Relaxed structures: In3AlAs4

In In3AlAs4, one Al atom in 4 (site 1 of 2) was replaced by Zn, Ge or Cd. All runs used one cell of 32 atoms, in which the atoms and the lattice relaxed.

In3AlAs4 (Pm), relaxed in r2SCAN:
{"group": "Pm", "cell": {"a": 8.525, "b": 4.258, "c": 11.889, "beta": 90.02}, "sites": [["Al", "1a", 0.746, 0, 0.6195], ["Al", "1b", 0.5036, 0.5, 0.3789], ["As", "1a", 0.5011, 0, 0.998], ["As", "1a", 0.512, 0, 0.4924], ["As", "1a", 0.9892, 0, 0.508], ["As", "1a", 0.999, 0, 0.0023], ["As", "1b", 0.2503, 0.5, 0.7479], ["As", "1b", 0.2612, 0.5, 0.2626], ["As", "1b", 0.7383, 0.5, 0.2581], ["As", "1b", 0.7481, 0.5, 0.732], ["In", "1a", 0.2538, 0, 0.1303], ["In", "1a", 0.2555, 0, 0.6204], ["In", "1a", 0.7467, 0, 0.1293], ["In", "1b", 0.5047, 0.5, 0.8698], ["In", "1b", 0.994, 0.5, 0.8706], ["In", "1b", 0.9964, 0.5, 0.3799]]}

In3AlAs4 (Pm), relaxed in r2SCAN+D3(BJ)-ATM:
{"group": "Pm", "cell": {"a": 8.494, "b": 4.242, "c": 11.841, "beta": 90.02}, "sites": [["Al", "1a", 0.5035, 0, 0.379], ["Al", "1b", 0.7459, 0.5, 0.6196], ["As", "1a", 0.2503, 0, 0.7479], ["As", "1a", 0.2612, 0, 0.2627], ["As", "1a", 0.7382, 0, 0.2582], ["As", "1a", 0.748, 0, 0.7319], ["As", "1b", 0.5011, 0.5, 0.998], ["As", "1b", 0.5121, 0.5, 0.4924], ["As", "1b", 0.9892, 0.5, 0.5081], ["As", "1b", 0.999, 0.5, 0.0022], ["In", "1a", 0.5048, 0, 0.8698], ["In", "1a", 0.9939, 0, 0.8705], ["In", "1a", 0.9965, 0, 0.3798], ["In", "1b", 0.2537, 0.5, 0.1303], ["In", "1b", 0.2557, 0.5, 0.6202], ["In", "1b", 0.7468, 0.5, 0.1294]]}

Zn substituting for Al (site 1 of 2) in In3AlAs4 (Pm), 1 in 4, relaxed in r2SCAN:
32
Lattice="0 -8.4858 0 8.5234 0 0.0029 0.0041 4.2429 11.9081" pbc="T T T"
As 0.009 -4.225 0.021
As 0.009 -0.018 0.021
In 2.148 -4.262 1.555
In 6.374 -4.263 1.561
In 2.148 0.019 1.555
In 6.374 0.02 1.561
As 2.252 -6.364 3.082
As 6.285 -6.364 3.142
As 2.237 -2.121 3.076
As 6.29 -2.121 3.136
In 0.033 -6.364 4.46
Zn 4.239 -6.364 4.543
In 0.03 -2.121 4.518
Al 4.228 -2.121 4.557
As 4.154 -4.24 5.866
As 4.154 -0.003 5.866
As 0.093 -4.256 6.048
As 0.093 0.013 6.048
Al 2.184 -4.229 7.371
In 6.325 -4.229 7.357
Al 2.184 -0.014 7.371
In 6.325 -0.014 7.357
As 2.14 -2.121 8.739
As 2.16 2.121 8.708
As 6.404 -2.121 8.925
As 6.391 2.121 8.892
In 0.059 2.121 10.334
In 0.057 -2.121 10.384
In 4.225 -2.121 10.362
In 4.227 2.121 10.354
As 4.258 0.004 11.899
As 4.258 4.239 11.899

Zn substituting for Al (site 1 of 2) in In3AlAs4 (Pm), 1 in 4, relaxed in PBEsol:
32
Lattice="0 -8.4706 0 8.5094 0 0.0023 0.0031 4.2353 11.8266" pbc="T T T"
As 0.008 -4.218 0.021
As 0.008 -0.018 0.021
In 2.142 -4.257 1.544
In 6.365 -4.256 1.55
In 2.142 0.021 1.544
In 6.365 0.021 1.55
As 2.255 -6.353 3.069
As 6.27 -6.353 3.125
As 2.231 -2.118 3.053
As 6.286 -2.118 3.111
In 0.032 -6.353 4.425
Zn 4.236 -6.353 4.511
In 0.031 -2.118 4.488
Al 4.225 -2.118 4.526
As 4.15 -4.243 5.815
As 4.15 0.008 5.815
As 0.087 -4.25 6.007
As 0.087 0.015 6.007
Al 2.181 -4.222 7.32
In 6.31 -4.221 7.306
Al 2.181 -0.014 7.32
In 6.31 -0.014 7.306
As 2.136 -2.118 8.681
As 2.154 2.118 8.65
As 6.379 2.118 8.832
As 6.392 -2.118 8.864
In 0.057 -2.118 10.313
In 4.216 -2.118 10.293
In 0.058 2.118 10.263
In 4.219 2.118 10.284
As 4.25 0.004 11.82
As 4.25 4.231 11.82

Zn substituting for Al (site 1 of 2) in In3AlAs4 (Pm), 1 in 4, relaxed in r2SCAN+D3(BJ)-ATM:
32
Lattice="0 -8.4531 0 8.4922 0 0.0032 0.0043 4.2265 11.8594" pbc="T T T"
As 0.009 -4.208 0.021
As 0.009 -0.019 0.021
In 2.139 -4.246 1.549
In 2.139 0.02 1.549
In 6.351 -4.246 1.555
In 6.351 0.02 1.555
As 2.247 -6.34 3.072
As 6.26 -6.34 3.131
As 2.23 -2.113 3.064
As 6.267 -2.113 3.124
In 0.033 -6.34 4.441
Zn 4.225 -6.34 4.528
In 0.03 -2.113 4.498
Al 4.213 -2.113 4.538
As 4.138 -4.224 5.84
As 4.138 -0.002 5.84
As 0.093 -4.24 6.024
As 0.093 0.013 6.024
Al 2.176 -4.213 7.341
In 6.3 -4.213 7.326
Al 2.176 -0.014 7.341
In 6.3 -0.014 7.326
As 2.132 -2.113 8.702
As 2.153 2.113 8.67
As 6.381 -2.113 8.888
As 6.368 2.113 8.855
In 0.059 -2.113 10.342
In 4.209 -2.113 10.319
In 0.06 2.113 10.29
In 4.212 2.113 10.311
As 4.243 0.004 11.851
As 4.243 4.223 11.851

Ge substituting for Al (site 1 of 2) in In3AlAs4 (Pm), 1 in 4, relaxed in r2SCAN:
32
Lattice="0 -8.5889 0 8.5404 0 -0.0053 -0.0075 4.2945 11.8874" pbc="T T T"
As 0.01 -4.293 0.037
As 0.01 -0.002 0.037
In 2.18 -4.281 1.531
In 6.361 -4.278 1.535
In 2.18 -0.014 1.531
In 6.361 -0.016 1.535
As 2.238 -6.442 3.055
As 6.306 -6.442 3.093
As 2.229 -2.147 3.059
As 6.302 -2.147 3.109
In 0.028 -6.442 4.534
In 0.024 -2.147 4.506
Al 4.234 -2.147 4.483
Ge 4.24 -6.442 4.568
As 4.165 -4.213 5.873
As 4.165 -0.082 5.873
As 0.087 -4.288 6.026
As 0.087 -0.007 6.026
Al 2.15 -4.284 7.37
In 6.369 -4.287 7.382
Al 2.15 -0.011 7.37
In 6.369 -0.008 7.382
As 2.131 -2.147 8.707
As 2.144 2.147 8.682
As 6.406 -2.147 8.893
As 6.397 2.147 8.875
In 4.223 -2.147 10.327
In 4.221 2.147 10.324
In 0.045 -2.147 10.375
In 0.048 2.147 10.353
As 4.253 -4.295 11.841
As 4.253 0.001 11.841

Ge substituting for Al (site 1 of 2) in In3AlAs4 (Pm), 1 in 4, relaxed in PBEsol:
32
Lattice="0 -8.5759 0 8.5349 0 -0.006 -0.0086 4.288 11.805" pbc="T T T"
As 0.007 -4.293 0.038
As 0.007 0.005 0.038
In 2.179 -4.274 1.518
In 6.355 -4.273 1.525
In 2.179 -0.014 1.518
In 6.355 -0.015 1.525
As 2.226 -6.432 3.029
As 2.224 -2.144 3.038
As 6.309 -6.432 3.07
As 6.306 -2.144 3.086
Al 4.235 -2.144 4.449
In 0.027 -6.432 4.508
Ge 4.236 -6.432 4.516
In 0.025 -2.144 4.477
As 4.167 -4.229 5.829
As 4.167 -0.059 5.829
As 0.083 -4.281 5.987
As 0.083 -0.007 5.987
Al 2.149 -4.287 7.321
In 6.365 -4.29 7.332
Al 2.149 -0.001 7.321
In 6.365 0.002 7.332
As 2.133 -2.144 8.638
As 2.137 2.144 8.635
As 6.397 -2.144 8.82
As 6.392 2.144 8.825
In 0.044 -2.144 10.292
In 4.219 -2.144 10.251
In 0.045 2.144 10.293
In 4.215 2.144 10.258
As 4.25 -4.285 11.76
As 4.25 -0.003 11.76

Ge substituting for Al (site 1 of 2) in In3AlAs4 (Pm), 1 in 4, relaxed in r2SCAN+D3(BJ)-ATM:
32
Lattice="0 -8.5588 0 8.5014 0 -0.0068 -0.0097 4.2794 11.8292" pbc="T T T"
As 0.01 -4.272 0.035
As 0.01 -0.008 0.035
In 2.168 -4.269 1.525
In 6.336 -4.265 1.525
In 2.168 -0.01 1.525
In 6.336 -0.015 1.525
As 2.242 -6.419 3.047
As 2.218 -2.14 3.042
As 6.271 -6.419 3.076
As 6.27 -2.14 3.091
In 0.028 -6.419 4.499
In 0.021 -2.14 4.481
Al 4.213 -2.14 4.463
Ge 4.228 -6.419 4.577
As 4.141 -4.177 5.843
As 4.141 -0.102 5.843
As 0.082 -4.274 5.994
As 0.082 -0.006 5.994
Al 2.14 -4.26 7.332
In 6.331 -4.264 7.343
Al 2.14 -0.019 7.332
In 6.331 -0.016 7.343
As 2.136 2.14 8.628
As 2.114 -2.14 8.672
As 6.368 2.14 8.823
As 6.38 -2.14 8.859
In 0.046 -2.14 10.336
In 4.2 -2.14 10.277
In 0.051 2.14 10.294
In 4.2 2.14 10.267
As 4.231 -4.282 11.781
As 4.231 0.003 11.781

Cd substituting for Al (site 1 of 2) in In3AlAs4 (Pm), 1 in 4, spin-polarized, relaxed in r2SCAN:
32
Lattice="0 -8.5626 0 8.5283 0 -0.0014 -0.0021 4.2813 11.9563" pbc="T T T"
In 2.138 -4.262 1.529
In 6.392 -4.264 1.543
In 2.138 -0.019 1.529
In 6.392 -0.017 1.543
As 2.159 -6.422 2.98
As 6.392 -6.422 3.03
As 2.236 -2.141 3.092
As 6.288 -2.141 3.144
In 0.039 -6.422 4.516
In 0.024 -2.141 4.539
Cd 4.253 -6.422 4.592
Al 4.229 -2.141 4.581
As 4.153 -4.177 5.969
As 4.153 -0.104 5.969
As 0.09 -4.286 6.068
As 0.09 0.004 6.068
Al 2.163 -4.245 7.429
In 6.344 -4.244 7.427
Al 2.163 -0.036 7.429
In 6.344 -0.038 7.427
As 2.163 2.141 8.721
As 2.11 -2.141 8.814
As 6.377 2.141 8.898
As 6.412 -2.141 8.996
In 0.05 2.141 10.33
In 4.216 -2.141 10.419
In 4.223 2.141 10.387
In 0.046 -2.141 10.477
As 4.256 0.013 11.932
As 0.007 0.052 11.941
As 0.007 4.229 11.941
As 4.256 4.269 11.932

Cd substituting for Al (site 1 of 2) in In3AlAs4 (Pm), 1 in 4, spin-polarized, relaxed in PBEsol:
32
Lattice="0 -8.5452 0 8.5128 0 -0.0016 -0.0023 4.2726 11.8737" pbc="T T T"
In 2.132 -4.256 1.52
In 6.381 -4.258 1.533
In 2.132 -0.016 1.52
In 6.381 -0.015 1.533
As 2.165 -6.409 2.968
As 6.369 -6.409 3.017
As 2.231 -2.136 3.069
As 6.283 -2.136 3.119
In 0.036 -6.409 4.476
In 0.025 -2.136 4.509
Al 4.226 -2.136 4.547
Cd 4.245 -6.409 4.557
As 4.149 -4.181 5.919
As 4.149 -0.091 5.919
As 0.085 -4.28 6.025
As 0.085 0.007 6.025
Al 2.16 -4.237 7.378
In 6.331 -4.235 7.375
Al 2.16 -0.035 7.378
In 6.331 -0.038 7.375
As 2.158 2.136 8.662
As 2.105 -2.136 8.755
As 6.365 2.136 8.837
As 6.4 -2.136 8.935
In 4.207 -2.136 10.348
In 0.05 2.136 10.257
In 4.215 2.136 10.318
In 0.046 -2.136 10.407
As 4.248 0.012 11.852
As 0.005 0.052 11.86
As 0.005 4.22 11.86
As 4.248 4.261 11.852

Cd substituting for Al (site 1 of 2) in In3AlAs4 (Pm), 1 in 4, spin-polarized, relaxed in r2SCAN+D3(BJ)-ATM:
32
Lattice="0 -8.53 0 8.4966 0 -0.0014 -0.002 4.265 11.9073" pbc="T T T"
In 2.13 -4.246 1.524
In 6.368 -4.247 1.536
In 2.13 -0.019 1.524
In 6.368 -0.018 1.536
As 2.153 -6.397 2.97
As 6.367 -6.397 3.018
As 2.229 -2.132 3.08
As 6.264 -2.132 3.132
In 0.038 -6.397 4.497
In 0.024 -2.132 4.52
Cd 4.238 -6.397 4.575
Al 4.214 -2.132 4.561
As 4.136 -4.161 5.944
As 4.136 -0.104 5.944
As 0.09 -4.27 6.044
As 0.09 0.005 6.044
Al 2.155 -4.229 7.4
In 6.32 -4.227 7.395
Al 2.155 -0.036 7.4
In 6.32 -0.038 7.395
As 2.156 2.132 8.683
As 2.102 -2.132 8.777
As 6.353 2.132 8.86
As 6.389 -2.133 8.96
In 0.051 2.132 10.284
In 4.207 2.132 10.344
In 0.047 -2.133 10.436
In 4.199 -2.133 10.375
As 4.24 0.012 11.884
As 0.006 0.054 11.893
As 0.006 4.211 11.893
As 4.24 4.253 11.884
